Computed properties of Co4TiAl3 (Im-3m)

Co4TiAl3 was derived from CoFe (Pm-3m) by replacing 75% of the Fe by Al in an ordered pattern, then replacing Fe by Ti.

Structure relaxed by PBE in the program GPAW. Relaxed separately: the machine-learned potential PET-OMat-S, r2SCAN (our DFT code) and LDA (our DFT code).

Computing times, on virtual CPUs of a shared Intel Xeon (Granite Rapids) server
Method | k-points | One run
PBE (GPAW) | 9×9×9 | not given
LDA (our DFT code) | 9×9×9 | 33 s on 1 CPU
r2SCAN (our DFT code) | 9×9×9 | 2.7 min on 1 CPU
PET-OMat-S | n/a | under 1 s on 1 CPU
One run is the wall time to compute the 8-atom cell from scratch, at fixed geometry with those k-points, plus any analysis of its bands, orbitals and charges, which differs between methods.

The density of states is a broadened average over interpolated bands, and can be 20% or more from the value at the Fermi level itself. The spins were started parallel, and another order may lie lower.

Property | PBE | PET-OMat-S | r2SCAN | LDA
Formation energy (eV/atom) | −0.570 | −0.579 | −0.541 | n/a
Spin moment per atom (μB) | 0.10 | n/a | 0.13 | 0.00
Volume per atom (Å³) | 12.04 | 11.99 | 11.75 | n/a
Bulk modulus (GPa) | n/a | 172 | n/a | n/a
Density of states at E_F (states/eV per atom) | 0.52 | n/a | 0.34 | 0.56

It has no band gap in PBE, and the states at the Fermi level are mainly Co d. The force field EAM disagrees on the volume per atom, giving 13.46 Å³.

At 0 K, PET-OMat-S finds no imaginary vibration in a supercell of 64 atoms.

The crystal is cubic (Im-3m). Its primitive cell in extended XYZ format, in Å:
8
Lattice="-2.8875 2.8875 2.8875 2.8875 -2.8875 2.8875 2.8875 2.8875 -2.8875" pbc="T T T"
Al 0 0 0
Al 2.888 0 0
Al 0 0 2.888
Ti 0 2.888 0
Co 1.444 1.444 1.444
Co -1.444 1.444 1.444
Co 1.444 1.444 -1.444
Co 1.444 -1.444 1.444